Relaxed structures: Ta5NbN6

The amount of C in Ta5NbN6 was varied, by putting it in place of one N atom (next to 1 Nb and 4 Ta) in cells of 36 and 12 atoms. In each cell the atoms and the lattice relaxed.

Ta5NbN6 (P-62m), relaxed in LDA (GPAW):
{"group": "P-62m", "cell": {"a": 5.139, "c": 5.743}, "sites": [["N", "3f", 0, 0.3932, 0], ["N", "3g", 0, 0.3947, 0.5], ["Nb", "1b", 0, 0, 0.5], ["Ta", "1a", 0, 0, 0], ["Ta", "4h", "1/3", "2/3", 0.2508]]}

C substituting for N (next to 1 Nb and 4 Ta) in Ta5NbN6 (P-62m), 5.56% C, relaxed in r2SCAN (VASP):
36
Lattice="2.6051 4.5263 -5.8235 2.6051 -4.5263 -5.8235 -5.2106 0 -5.8237" pbc="T T T"
N -1.025 -1.795 -14.559
Nb -0.012 0 -14.56
C 2.061 0 -14.559
N -1.025 1.795 -14.559
N -1.023 -1.767 -11.652
Ta 0.003 0 -11.651
N -1.023 1.767 -11.652
N 2.045 0 -11.638
Ta -0.006 -3.017 -10.176
Ta -2.606 -1.505 -10.184
Ta 2.611 -1.509 -10.186
Ta -2.606 1.505 -10.184
Ta 2.611 1.509 -10.186
Ta -0.006 3.017 -10.176
N 1.585 -2.726 -8.736
N -1.026 -1.765 -8.735
N -3.17 0 -8.735
Nb 0.006 0 -8.736
N 2.062 0 -8.736
N -1.026 1.765 -8.735
N 1.585 2.726 -8.736
Ta -0.004 -3.017 -7.294
Ta -2.606 -1.507 -7.285
Ta 2.609 -1.507 -7.285
Ta -2.606 1.507 -7.285
Ta 2.609 1.507 -7.285
Ta -0.004 3.017 -7.294
N 1.591 -2.753 -5.822
N -1.022 -1.769 -5.82
Ta -5.209 0 -5.824
N -3.168 0 -5.835
Ta -0.004 0 -5.821
N 2.038 0 -5.822
N -1.022 1.769 -5.82
N 1.591 2.753 -5.822
Nb -0.021 0 -2.912

C substituting for N (next to 1 Nb and 4 Ta) in Ta5NbN6 (P-62m), 5.56% C, relaxed in PBEsol (VASP):
36
Lattice="2.5912 4.5028 -5.7932 2.5912 -4.5028 -5.7932 -5.1827 0 -5.7933" pbc="T T T"
N -1.021 -1.787 -14.483
Nb -0.012 0 -14.484
C 2.055 0 -14.483
N -1.021 1.787 -14.483
N -1.021 -1.763 -11.591
Ta 0.004 0 -11.59
N 2.041 0 -11.579
N -1.021 1.763 -11.591
Ta -0.006 -3 -10.125
Ta -2.592 -1.497 -10.132
Ta 2.597 -1.501 -10.134
Ta -2.592 1.497 -10.132
Ta 2.597 1.501 -10.134
Ta -0.006 3 -10.125
N 1.574 -2.71 -8.69
N -1.022 -1.759 -8.689
N -3.151 0 -8.69
Nb 0.006 0 -8.69
N 2.053 0 -8.69
N -1.022 1.759 -8.689
N 1.574 2.71 -8.69
Ta -0.003 -3 -7.254
Ta -0.003 3 -7.254
Ta -2.592 -1.499 -7.247
Ta 2.595 -1.499 -7.247
Ta -2.592 1.499 -7.247
Ta 2.595 1.499 -7.247
N 1.58 -2.733 -5.791
N -1.019 -1.765 -5.79
Ta -5.181 0 -5.793
N -3.145 0 -5.803
Ta -0.004 0 -5.791
N 2.033 0 -5.791
N -1.019 1.765 -5.79
N 1.58 2.733 -5.791
Nb -0.023 0 -2.897

C substituting for N (next to 1 Nb and 4 Ta) in Ta5NbN6 (P-62m), 16.7% C, relaxed in r2SCAN (VASP):
12
Lattice="5.2149 0 0 -2.6074 4.5539 0 0 0 5.8261" pbc="T T T"
Ta 0.002 0 0
N 2.04 0 0
N 4.199 1.769 0
N 1.591 2.785 0
Ta 2.607 1.515 1.471
Ta 0 3.039 1.471
C 2.05 0 2.913
Nb 5.188 0 2.913
N -1.016 1.795 2.913
N 1.591 2.758 2.913
Ta 2.607 1.515 4.355
Ta 0 3.039 4.355

C substituting for N (next to 1 Nb and 4 Ta) in Ta5NbN6 (P-62m), 16.7% C, relaxed in PBEsol (VASP):
12
Lattice="5.1858 0 0 -2.5929 4.5304 0 0 0 5.7955" pbc="T T T"
Ta 0.002 0 0
N 2.037 0 0
N 4.173 1.766 0
N 1.58 2.764 0
Ta 2.593 1.509 1.461
Ta 0 3.022 1.461
C 2.043 0 2.898
Nb 5.157 0 2.898
N -1.014 1.789 2.898
N 1.579 2.741 2.898
Ta 2.593 1.509 4.335
Ta 0 3.022 4.335

C substituting for N (next to 1 Nb and 4 Ta) in Ta5NbN6 (P-62m), 16.7% C, relaxed in LDA (GPAW):
12
Lattice="5.1419 0 0 -2.571 4.4917 0 0 0 5.7455" pbc="T T T"
Ta 0.002 0 0
N 2.019 0 0
N 4.138 1.75 0
N 1.567 2.741 0
Ta 2.571 1.497 1.447
Ta 0 2.995 1.447
C 2.025 0 2.873
Nb 5.112 0 2.873
N -1.005 1.773 2.873
N 1.566 2.719 2.873
Ta 2.571 1.497 4.298
Ta 0 2.995 4.298
